Relaxed structures: PbSnNF

Sheets with different numbers of (001) layers were taken from layered PbSnNF, stacked as in the bulk. Indices refer to the conventional cell of the ordered crystal (Pmm2). Each sheet stands free in vacuum, and its atoms and in-plane lattice relaxed.

A sheet of PbSnNF (Pmm2), 1 layer, relaxed in rev-vdW-DF2 (VASP):
4
Lattice="4.1477 0 0 0 3.6733 0 0 0 15.5216" pbc="T T F"
Pb 2.074 0 6.568
N 0 0 7.782
F 2.074 1.837 8.139
Sn 0 1.837 9.107

A sheet of PbSnNF (Pmm2), 2 layers, relaxed in rev-vdW-DF2 (VASP):
8
Lattice="4.2786 0 0 0 3.4954 0 0 0 20.4913" pbc="T T F"
Pb 2.139 0 6.394
N 0 0 7.618
F 2.139 1.748 8.296
Sn 0 1.748 8.935
Pb 2.139 0 11.57
N 0 0 12.774
F 2.139 1.748 13.374
Sn 0 1.748 14.107

A sheet of PbSnNF (Pmm2), 3 layers, relaxed in rev-vdW-DF2 (VASP):
12
Lattice="4.2718 0 0 0 3.5237 0 0 0 25.4611" pbc="T T F"
Pb 2.136 0 6.376
N 0 0 7.608
F 2.136 1.762 8.258
Sn 0 1.762 8.914
Pb 2.136 0 11.466
N 0 0 12.722
F 2.136 1.762 13.262
Sn 0 1.762 13.994
Pb 2.136 0 16.578
N 0 0 17.785
F 2.136 1.762 18.349
Sn 0 1.762 19.112
